NbMoAs4 (C2/m)

This crystal was derived from WMoAs4 (C2/m; itself made from MoSi2 by substitution) by replacing W by Nb.

How was it computed?
The geometry is from PBE+D3(BJ) (VASP, 450 eV cutoff) under symmetry constraints.

Computing times, on virtual CPUs of a shared server
Method | k-points | One run
PBE+D3(BJ) (VASP) | 12×12×7 | 2.5 min on 6 CPUs
One run is the wall time to compute the 6-atom cell from scratch, at fixed geometry with those k-points, plus any analysis of its bands, orbitals and charges, which differs between methods.

The cell's proportions changed by 62% as it relaxed. The density of states is a broadened average over interpolated bands, and can be 20% or more from the value at the Fermi level itself.

What does the calculation predict?
Formation energy (eV/atom): PBE+D3(BJ) gives −0.269
Volume per atom (Å³): PBE+D3(BJ) gives 15.94
Density of states at E_F (states/eV per atom): PBE+D3(BJ) gives 0.53

It has no band gap in PBE+D3(BJ), and the states at the Fermi level are mainly Mo d and Nb d.

Where are the atoms?
The crystal is monoclinic (C2/m). Its primitive cell in fractional coordinates:
a, b, c = 6.795, 6.795, 6.741 Å; α, β, γ = 138.16°, 138.16°, 28.72°
As 0.3371 0.3371 0.5079
As 0.6636 0.6636 0.9975
As 0.3364 0.3364 0.0025
As 0.6629 0.6629 0.4921
Mo 0 0 0
Nb 0 0 0.5